Computed properties of Pd4SeS7 (P3m1)

This crystal was derived from NiSe2 (Pnnm) by replacing Ni by Pd, then relaxing it anew from the octahedral (1T) structure, then replacing 87.5% of the Se by S in an ordered pattern.

We optimised the atoms and lattice with plane-wave r2SCAN+D3(BJ) in our DFT code, keeping the symmetry. We then ran the hybrid HSE06+D3(BJ) (our DFT code) on the result. For comparison we relaxed it with rVV10 (our DFT code).

Computing times, on virtual CPUs of a shared AMD EPYC server
Method | k-points | One run
r2SCAN+D3(BJ) (our DFT code) | 7×5×5 | 1.9 min on 1 CPU
r2SCAN+D3(BJ) (VASP) | 7×5×5 | not given
rVV10 (our DFT code) | 7×5×5 | 61 s on 1 CPU
rMS-RPBEl (VASP) | 7×5×5 | not given
HSE06+D3(BJ) (our DFT code) | 7×5×5 | 3 min on 6 CPUs
One run is the wall time to compute the 12-atom cell from scratch, at fixed geometry with those k-points, plus any analysis of its bands, orbitals and charges, which differs between methods.

The formation energy's elemental references include the S8 molecule. HSE06+D3(BJ) tends to make a metal's bands too wide and its moments too large, so a GGA is often nearer to measurement. The density of states is a broadened average over interpolated bands, and can be 20% or more from the value at the Fermi level itself.

Property | r2SCAN+D3(BJ) | HSE06+D3(BJ) | rVV10
Formation energy (eV/atom) | −0.322 | n/a | −0.302
Volume per atom (Å³) | 17.68 | n/a | 18.62
Density of states within 0.4 eV of E_F (states/eV per atom) | 0.31 | 0.21 | 0.37

It has no band gap in r2SCAN+D3(BJ), and the states at the Fermi level are mainly S p and Pd d. It has none in HSE06+D3(BJ) either.

The crystal is trigonal (P3m1). Its primitive cell in POSCAR format:
Pd4SeS7
1.0
0 0 4.7821
7.1581 0 0
3.579 6.1991 0
Pd S Se
4 7 1
Direct
0.0003 0 0
0.0027 0.004 0.498
0.0027 0.498 0.004
0.0027 0.498 0.498
0.2529 0.8325 0.3349
0.2529 0.8325 0.8325
0.2721 0.3333 0.3333
0.2529 0.3349 0.8325
0.7479 0.1677 0.1677
0.7479 0.1677 0.6646
0.7479 0.6646 0.1677
0.7169 0.6667 0.6667